Relaxed structures: Nd2CuO4

In Nd2CuO4, every Cu atom was replaced by Co, Zn or Pd. Each began in the structure of Nd2CuO4, and the atoms and the lattice relaxed within its symmetry.

Nd2PdO4 (I4/mmm), held on the lattice of Nd2CuO4, spin-polarized, relaxed in PBE:
{"group": "I4/mmm", "cell": {"a": 3.768, "c": 12.855}, "sites": [["Nd", "4e", 0, 0, 0.3593], ["O", "4c", 0, 0.5, 0], ["O", "4e", 0, 0, 0.1923], ["Pd", "2a", 0, 0, 0]]}
